Relaxed structures: Ta5Mo3

In Ta5Mo3, every Ta atom was replaced by Ti or W. Each began in the structure of Ta5Mo3, and the atoms and the lattice relaxed within its symmetry.

Ta5Mo3 (Im-3m), relaxed in PBEsol (our DFT code):
{"group": "Im-3m", "cell": {"a": 6.433}, "sites": [["Mo", "6b", 0, 0, 0.5], ["Ta", "2a", 0, 0, 0], ["Ta", "8c", 0.25, 0.25, 0.25]]}

Ta5Mo3 (Im-3m), relaxed in LDA (VASP):
{"group": "Im-3m", "cell": {"a": 6.393}, "sites": [["Mo", "6b", 0, 0, 0.5], ["Ta", "2a", 0, 0, 0], ["Ta", "8c", 0.25, 0.25, 0.25]]}

Ta5Mo3 (Im-3m), relaxed in r2SCAN+rVV10 (VASP):
{"group": "Im-3m", "cell": {"a": 6.474}, "sites": [["Mo", "6b", 0, 0, 0.5], ["Ta", "2a", 0, 0, 0], ["Ta", "8c", 0.25, 0.25, 0.25]]}

Ta5Mo3 (Im-3m), relaxed in r2SCAN-L (VASP):
{"group": "Im-3m", "cell": {"a": 6.503}, "sites": [["Mo", "6b", 0, 0, 0.5], ["Ta", "2a", 0, 0, 0], ["Ta", "8c", 0.25, 0.25, 0.25]]}

Ti5Mo3 (Im-3m), relaxed in PBEsol (our DFT code):
{"group": "Im-3m", "cell": {"a": 6.286}, "sites": [["Mo", "6b", 0, 0, 0.5], ["Ti", "2a", 0, 0, 0], ["Ti", "8c", 0.25, 0.25, 0.25]]}

Ti5Mo3 (Im-3m), relaxed in LDA (VASP):
{"group": "Im-3m", "cell": {"a": 6.227}, "sites": [["Mo", "6b", 0, 0, 0.5], ["Ti", "2a", 0, 0, 0], ["Ti", "8c", 0.25, 0.25, 0.25]]}

Ti5Mo3 (Im-3m), relaxed in r2SCAN+rVV10 (VASP):
{"group": "Im-3m", "cell": {"a": 6.336}, "sites": [["Mo", "6b", 0, 0, 0.5], ["Ti", "2a", 0, 0, 0], ["Ti", "8c", 0.25, 0.25, 0.25]]}

Ti5Mo3 (Im-3m), relaxed in r2SCAN-L (VASP):
{"group": "Im-3m", "cell": {"a": 6.363}, "sites": [["Mo", "6b", 0, 0, 0.5], ["Ti", "2a", 0, 0, 0], ["Ti", "8c", 0.25, 0.25, 0.25]]}

W5Mo3 (Im-3m), relaxed in LDA (VASP):
{"group": "Im-3m", "cell": {"a": 6.255}, "sites": [["Mo", "6b", 0, 0, 0.5], ["W", "2a", 0, 0, 0], ["W", "8c", 0.25, 0.25, 0.25]]}

W5Mo3 (Im-3m), relaxed in r2SCAN+rVV10 (VASP):
{"group": "Im-3m", "cell": {"a": 6.302}, "sites": [["Mo", "6b", 0, 0, 0.5], ["W", "2a", 0, 0, 0], ["W", "8c", 0.25, 0.25, 0.25]]}

W5Mo3 (Im-3m), relaxed in r2SCAN-L (VASP):
{"group": "Im-3m", "cell": {"a": 6.348}, "sites": [["Mo", "6b", 0, 0, 0.5], ["W", "2a", 0, 0, 0], ["W", "8c", 0.25, 0.25, 0.25]]}

W5Mo3 (Im-3m), held on the lattice of Ta5Mo3, relaxed in r2SCAN (our DFT code):
{"group": "Im-3m", "cell": {"a": 6.478}, "sites": [["Mo", "6b", 0, 0, 0.5], ["W", "2a", 0, 0, 0], ["W", "8c", 0.25, 0.25, 0.25]]}

W5Mo3 (Im-3m), held on the lattice of Ta5Mo3, relaxed in PBEsol (our DFT code):
{"group": "Im-3m", "cell": {"a": 6.433}, "sites": [["Mo", "6b", 0, 0, 0.5], ["W", "2a", 0, 0, 0], ["W", "8c", 0.25, 0.25, 0.25]]}

W5Mo3 (Im-3m), held on the lattice of Ta5Mo3, relaxed in LDA (VASP):
{"group": "Im-3m", "cell": {"a": 6.393}, "sites": [["Mo", "6b", 0, 0, 0.5], ["W", "2a", 0, 0, 0], ["W", "8c", 0.25, 0.25, 0.25]]}

W5Mo3 (Im-3m), held on the lattice of Ta5Mo3, relaxed in r2SCAN+rVV10 (VASP):
{"group": "Im-3m", "cell": {"a": 6.474}, "sites": [["Mo", "6b", 0, 0, 0.5], ["W", "2a", 0, 0, 0], ["W", "8c", 0.25, 0.25, 0.25]]}

W5Mo3 (Im-3m), held on the lattice of Ta5Mo3, relaxed in r2SCAN-L (VASP):
{"group": "Im-3m", "cell": {"a": 6.503}, "sites": [["Mo", "6b", 0, 0, 0.5], ["W", "2a", 0, 0, 0], ["W", "8c", 0.25, 0.25, 0.25]]}
